Relaxed structures: Ni12AlAgCu2

Biaxial strain was applied to Ni12AlAgCu2 in the (010) plane. Positive strain is tensile. Indices refer to the conventional cell of the ordered crystal (P-1). The atoms and the rest of the lattice relaxed, so that the only stress is the imposed one.

Ni12AlAgCu2 (P-1), spin-polarized, relaxed in PBEsol:
{"group": "P-1", "cell": {"a": 4.314, "b": 6.604, "c": 6.614, "alpha": 106.49, "beta": 102.38, "gamma": 90.07}, "sites": [["Ag", "1f", 0.5, 0, 0.5], ["Al", "1a", 0, 0, 0], ["Cu", "2i", 0.2525, 0.4975, 0.7498], ["Ni", "2i", 0.0651, 0.1318, 0.6982], ["Ni", "2i", 0.1142, 0.2553, 0.374], ["Ni", "2i", 0.1858, 0.3774, 0.0649], ["Ni", "2i", 0.3096, 0.617, 0.4358], ["Ni", "2i", 0.3738, 0.7437, 0.1167], ["Ni", "2i", 0.4387, 0.87, 0.8168]]}

Ni12AlAgCu2 (P-1), -1.5% biaxial strain in the (010) plane, spin-polarized, relaxed in r2SCAN:
{"group": "P-1", "cell": {"a": 4.256, "b": 6.55, "c": 6.718, "alpha": 105.38, "beta": 91.18, "gamma": 101.98}, "sites": [["Ag", "1e", 0.5, 0.5, 0], ["Al", "1a", 0, 0, 0], ["Cu", "2i", 0.2516, 0.7502, 0.4976], ["Ni", "2i", 0.0676, 0.6997, 0.1331], ["Ni", "2i", 0.116, 0.3744, 0.2565], ["Ni", "2i", 0.1872, 0.0653, 0.3767], ["Ni", "2i", 0.3103, 0.4364, 0.6177], ["Ni", "2i", 0.3716, 0.1173, 0.7425], ["Ni", "2i", 0.437, 0.8182, 0.8693]]}

Ni12AlAgCu2 (P-1), -1.5% biaxial strain in the (010) plane, spin-polarized, relaxed in PBEsol:
{"group": "P-1", "cell": {"a": 4.249, "b": 6.515, "c": 6.69, "alpha": 105.51, "beta": 90.78, "gamma": 102.38}, "sites": [["Ag", "1e", 0.5, 0.5, 0], ["Al", "1a", 0, 0, 0], ["Cu", "2i", 0.2515, 0.7501, 0.4982], ["Ni", "2i", 0.0673, 0.6989, 0.1334], ["Ni", "2i", 0.116, 0.3746, 0.2556], ["Ni", "2i", 0.1868, 0.065, 0.3772], ["Ni", "2i", 0.311, 0.4362, 0.6181], ["Ni", "2i", 0.3725, 0.1178, 0.7429], ["Ni", "2i", 0.4378, 0.8176, 0.8692]]}

Ni12AlAgCu2 (P-1), +1.5% biaxial strain in the (010) plane, spin-polarized, relaxed in r2SCAN:
{"group": "P-1", "cell": {"a": 4.385, "b": 6.557, "c": 6.75, "alpha": 72.56, "beta": 78.02, "gamma": 89.53}, "sites": [["Ag", "1f", 0.5, 0, 0.5], ["Al", "1a", 0, 0, 0], ["Cu", "2i", 0.2538, 0.4961, 0.2508], ["Ni", "2i", 0.0635, 0.1307, 0.301], ["Ni", "2i", 0.1125, 0.2557, 0.6273], ["Ni", "2i", 0.1846, 0.3773, 0.9344], ["Ni", "2i", 0.3077, 0.616, 0.564], ["Ni", "2i", 0.374, 0.7439, 0.885], ["Ni", "2i", 0.4381, 0.8704, 0.1833]]}

Ni12AlAgCu2 (P-1), +1.5% biaxial strain in the (010) plane, spin-polarized, relaxed in PBEsol:
{"group": "P-1", "cell": {"a": 4.379, "b": 6.526, "c": 6.714, "alpha": 72.36, "beta": 77.62, "gamma": 89.12}, "sites": [["Ag", "1f", 0.5, 0, 0.5], ["Al", "1a", 0, 0, 0], ["Cu", "2i", 0.2535, 0.4966, 0.2509], ["Ni", "2i", 0.0628, 0.1306, 0.3022], ["Ni", "2i", 0.1122, 0.255, 0.6268], ["Ni", "2i", 0.1851, 0.378, 0.935], ["Ni", "2i", 0.308, 0.6159, 0.5643], ["Ni", "2i", 0.375, 0.7442, 0.8847], ["Ni", "2i", 0.4399, 0.8704, 0.1842]]}

Ni12AlAgCu2 (P-1), +3% biaxial strain in the (010) plane, spin-polarized, relaxed in r2SCAN:
{"group": "P-1", "cell": {"a": 4.45, "b": 6.487, "c": 6.85, "alpha": 71.32, "beta": 78.02, "gamma": 88.39}, "sites": [["Ag", "1f", 0.5, 0, 0.5], ["Al", "1a", 0, 0, 0], ["Cu", "2i", 0.255, 0.4948, 0.252], ["Ni", "2i", 0.0611, 0.1301, 0.3008], ["Ni", "2i", 0.1102, 0.2552, 0.6285], ["Ni", "2i", 0.1833, 0.378, 0.9337], ["Ni", "2i", 0.3061, 0.6152, 0.5638], ["Ni", "2i", 0.3752, 0.744, 0.8868], ["Ni", "2i", 0.4387, 0.8706, 0.184]]}

Ni12AlAgCu2 (P-1), +3% biaxial strain in the (010) plane, spin-polarized, relaxed in PBEsol:
{"group": "P-1", "cell": {"a": 4.444, "b": 6.45, "c": 6.813, "alpha": 70.96, "beta": 77.61, "gamma": 87.81}, "sites": [["Ag", "1f", 0.5, 0, 0.5], ["Al", "1a", 0, 0, 0], ["Cu", "2i", 0.2546, 0.4952, 0.2519], ["Ni", "2i", 0.06, 0.1297, 0.3023], ["Ni", "2i", 0.1099, 0.2546, 0.6279], ["Ni", "2i", 0.1845, 0.379, 0.9346], ["Ni", "2i", 0.3062, 0.615, 0.564], ["Ni", "2i", 0.3763, 0.7445, 0.8866], ["Ni", "2i", 0.4411, 0.8706, 0.1853]]}

Ni12AlAgCu2 (P-1), +3% biaxial strain in the (010) plane, other dimensions held, spin-polarized, relaxed in r2SCAN:
{"group": "P-1", "cell": {"a": 4.45, "b": 6.652, "c": 6.849, "alpha": 106.78, "beta": 101.98, "gamma": 90.5}, "sites": [["Ag", "1f", 0.5, 0, 0.5], ["Al", "1a", 0, 0, 0], ["Cu", "2i", 0.2537, 0.4968, 0.7496], ["Ni", "2i", 0.0651, 0.1309, 0.7], ["Ni", "2i", 0.1124, 0.2559, 0.3729], ["Ni", "2i", 0.1849, 0.3771, 0.0657], ["Ni", "2i", 0.3075, 0.6153, 0.4356], ["Ni", "2i", 0.3737, 0.744, 0.1152], ["Ni", "2i", 0.4376, 0.8709, 0.8175]]}

Ni12AlAgCu2 (P-1), +3% biaxial strain in the (010) plane, other dimensions held, spin-polarized, relaxed in PBEsol:
{"group": "P-1", "cell": {"a": 4.443, "b": 6.621, "c": 6.813, "alpha": 106.96, "beta": 102.38, "gamma": 90.07}, "sites": [["Ag", "1f", 0.5, 0, 0.5], ["Al", "1a", 0, 0, 0], ["Cu", "2i", 0.2534, 0.4973, 0.7496], ["Ni", "2i", 0.0641, 0.1309, 0.6984], ["Ni", "2i", 0.1119, 0.255, 0.3737], ["Ni", "2i", 0.185, 0.3777, 0.0651], ["Ni", "2i", 0.308, 0.6152, 0.4353], ["Ni", "2i", 0.375, 0.7442, 0.1157], ["Ni", "2i", 0.4394, 0.8708, 0.8167]]}
